Relaxed structures: Fe

A uniaxial stress strained pure Fe along [110]. Positive strain is tensile. The atoms and the rest of the lattice relaxed, so that the only stress is the imposed one.

Fe (Fm-3m), spin-polarized, relaxed in AM05 (VASP) (doubtful: the cells may be in different spin or electronic states, so their differences needn't come from the stated change):
{"group": "Fm-3m", "cell": {"a": 3.559}, "sites": [["Fe", "4a", 0, 0, 0]]}

Fe (Fm-3m), spin-polarized, relaxed in MS-B86bl (VASP) (doubtful: the cells may be in different spin or electronic states, so their differences needn't come from the stated change):
{"group": "Fm-3m", "cell": {"a": 3.625}, "sites": [["Fe", "4a", 0, 0, 0]]}

Fe (Fm-3m), spin-polarized, relaxed in MS2 (GPAW) (doubtful: the cells may be in different spin or electronic states, so their differences needn't come from the stated change):
{"group": "Fm-3m", "cell": {"a": 3.622}, "sites": [["Fe", "4a", 0, 0, 0]]}

Fe (Fm-3m), -0.5% uniaxial strain along [110], spin-polarized, relaxed in r2SCAN (VASP) (doubtful: the cells may be in different spin or electronic states, so their differences needn't come from the stated change):
{"group": "Immm", "cell": {"a": 2.448, "b": 2.566, "c": 3.912}, "sites": [["Fe", "2a", 0, 0, 0]]}

Fe (Fm-3m), -0.5% uniaxial strain along [110], spin-polarized, relaxed in AM05 (VASP) (doubtful: the cells may be in different spin or electronic states, so their differences needn't come from the stated change):
{"group": "Immm", "cell": {"a": 2.379, "b": 2.504, "c": 3.826}, "sites": [["Fe", "2a", 0, 0, 0]]}

Fe (Fm-3m), -0.5% uniaxial strain along [110], spin-polarized, relaxed in MS-B86bl (VASP) (doubtful: the cells may be in different spin or electronic states, so their differences needn't come from the stated change):
{"group": "Immm", "cell": {"a": 2.431, "b": 2.551, "c": 3.888}, "sites": [["Fe", "2a", 0, 0, 0]]}

Fe (Fm-3m), -1% uniaxial strain along [110], spin-polarized, relaxed in r2SCAN (VASP) (doubtful: the cells may be in different spin or electronic states, so their differences needn't come from the stated change):
{"group": "Immm", "cell": {"a": 2.446, "b": 2.553, "c": 3.926}, "sites": [["Fe", "2a", 0, 0, 0]]}

Fe (Fm-3m), -1% uniaxial strain along [110], spin-polarized, relaxed in AM05 (VASP) (doubtful: the cells may be in different spin or electronic states, so their differences needn't come from the stated change):
{"group": "Immm", "cell": {"a": 2.379, "b": 2.492, "c": 3.843}, "sites": [["Fe", "2a", 0, 0, 0]]}

Fe (Fm-3m), -1% uniaxial strain along [110], spin-polarized, relaxed in MS-B86bl (VASP) (doubtful: the cells may be in different spin or electronic states, so their differences needn't come from the stated change):
{"group": "Immm", "cell": {"a": 2.432, "b": 2.538, "c": 3.907}, "sites": [["Fe", "2a", 0, 0, 0]]}

Fe (Fm-3m), -1.5% uniaxial strain along [110], spin-polarized, relaxed in r2SCAN (VASP) (doubtful: the cells may be in different spin or electronic states, so their differences needn't come from the stated change):
{"group": "Immm", "cell": {"a": 2.446, "b": 2.54, "c": 3.94}, "sites": [["Fe", "2a", 0, 0, 0]]}

Fe (Fm-3m), -1.5% uniaxial strain along [110], spin-polarized, relaxed in AM05 (VASP) (doubtful: the cells may be in different spin or electronic states, so their differences needn't come from the stated change):
{"group": "Immm", "cell": {"a": 2.378, "b": 2.479, "c": 3.857}, "sites": [["Fe", "2a", 0, 0, 0]]}

Fe (Fm-3m), -1.5% uniaxial strain along [110], spin-polarized, relaxed in MS-B86bl (VASP) (doubtful: the cells may be in different spin or electronic states, so their differences needn't come from the stated change):
{"group": "Immm", "cell": {"a": 2.43, "b": 2.525, "c": 3.925}, "sites": [["Fe", "2a", 0, 0, 0]]}

Fe (Fm-3m), -1.5% uniaxial strain along [110], spin-polarized, relaxed in MS2 (GPAW) (doubtful: the cells may be in different spin or electronic states, so their differences needn't come from the stated change):
{"group": "Immm", "cell": {"a": 2.408, "b": 2.522, "c": 3.944}, "sites": [["Fe", "2a", 0, 0, 0]]}

Fe (Fm-3m), -1.5% uniaxial strain along [110], other dimensions held, spin-polarized, relaxed in r2SCAN (VASP) (doubtful: the cells may be in different spin or electronic states, so their differences needn't come from the stated change):
{"group": "Immm", "cell": {"a": 2.54, "b": 2.579, "c": 3.647}, "sites": [["Fe", "2a", 0, 0, 0]]}

Fe (Fm-3m), -1.5% uniaxial strain along [110], other dimensions held, spin-polarized, relaxed in PBEsol (Quantum ESPRESSO) (doubtful: the cells may be in different spin or electronic states, so their differences needn't come from the stated change):
{"group": "Immm", "cell": {"a": 2.374, "b": 2.41, "c": 3.408}, "sites": [["Fe", "2a", 0, 0, 0]]}

Fe (Fm-3m), -1.5% uniaxial strain along [110], other dimensions held, spin-polarized, relaxed in AM05 (VASP) (doubtful):
{"group": "Immm", "cell": {"a": 2.479, "b": 2.517, "c": 3.559}, "sites": [["Fe", "2a", 0, 0, 0]]}

Fe (Fm-3m), -1.5% uniaxial strain along [110], other dimensions held, spin-polarized, relaxed in MS-B86bl (VASP) (doubtful: the cells may be in different spin or electronic states, so their differences needn't come from the stated change):
{"group": "Immm", "cell": {"a": 2.525, "b": 2.564, "c": 3.625}, "sites": [["Fe", "2a", 0, 0, 0]]}
